Relaxed structures: YSc2In3N6

Biaxial strain was applied to YSc2In3N6 in the (0001) plane. Positive strain is tensile. The atoms and the rest of the lattice relaxed, so that the only stress is the imposed one.

YSc2In3N6 (P3m1), -1% biaxial strain in the (0001) plane, relaxed in PBEsol (VASP):
{"group": "P3m1", "cell": {"a": 3.262, "c": 15.894}, "sites": [["In", "1b", "1/3", "2/3", 0.1739], ["In", "1b", "1/3", "2/3", 0.66], ["In", "1c", "2/3", "1/3", 0.8302], ["N", "1a", 0, 0, 0.2596], ["N", "1a", 0, 0, 0.745], ["N", "1b", "1/3", "2/3", 0.417], ["N", "1b", "1/3", "2/3", 0.915], ["N", "1c", "2/3", "1/3", 0.0889], ["N", "1c", "2/3", "1/3", 0.5745], ["Sc", "1a", 0, 0, 0.4975], ["Sc", "1c", "2/3", "1/3", 0.3365], ["Y", "1a", 0, 0, 0.002]]}

YSc2In3N6 (P3m1), +1% biaxial strain in the (0001) plane, relaxed in PBEsol (VASP):
{"group": "P3m1", "cell": {"a": 3.328, "c": 15.713}, "sites": [["In", "1b", "1/3", "2/3", 0.1738], ["In", "1b", "1/3", "2/3", 0.66], ["In", "1c", "2/3", "1/3", 0.8303], ["N", "1a", 0, 0, 0.2595], ["N", "1a", 0, 0, 0.7451], ["N", "1b", "1/3", "2/3", 0.417], ["N", "1b", "1/3", "2/3", 0.9154], ["N", "1c", "2/3", "1/3", 0.0885], ["N", "1c", "2/3", "1/3", 0.5744], ["Sc", "1a", 0, 0, 0.4977], ["Sc", "1c", "2/3", "1/3", 0.3362], ["Y", "1a", 0, 0, 0.002]]}

YSc2In3N6 (P3m1), +2% biaxial strain in the (0001) plane, relaxed in PBEsol (VASP):
{"group": "P3m1", "cell": {"a": 3.361, "c": 15.623}, "sites": [["In", "1b", "1/3", "2/3", 0.1737], ["In", "1b", "1/3", "2/3", 0.66], ["In", "1c", "2/3", "1/3", 0.8304], ["N", "1a", 0, 0, 0.2595], ["N", "1a", 0, 0, 0.7452], ["N", "1b", "1/3", "2/3", 0.4169], ["N", "1b", "1/3", "2/3", 0.9156], ["N", "1c", "2/3", "1/3", 0.0884], ["N", "1c", "2/3", "1/3", 0.5744], ["Sc", "1a", 0, 0, 0.4977], ["Sc", "1c", "2/3", "1/3", 0.3362], ["Y", "1a", 0, 0, 0.002]]}

YSc2In3N6 (P3m1), +2% biaxial strain in the (0001) plane, other dimensions held, relaxed in PBEsol (VASP):
{"group": "P3m1", "cell": {"a": 3.361, "c": 15.803}, "sites": [["In", "1b", "1/3", "2/3", 0.1736], ["In", "1b", "1/3", "2/3", 0.6601], ["In", "1c", "2/3", "1/3", 0.8305], ["N", "1a", 0, 0, 0.2594], ["N", "1a", 0, 0, 0.7452], ["N", "1b", "1/3", "2/3", 0.4169], ["N", "1b", "1/3", "2/3", 0.9156], ["N", "1c", "2/3", "1/3", 0.0883], ["N", "1c", "2/3", "1/3", 0.5744], ["Sc", "1a", 0, 0, 0.4977], ["Sc", "1c", "2/3", "1/3", 0.3362], ["Y", "1a", 0, 0, 0.002]]}
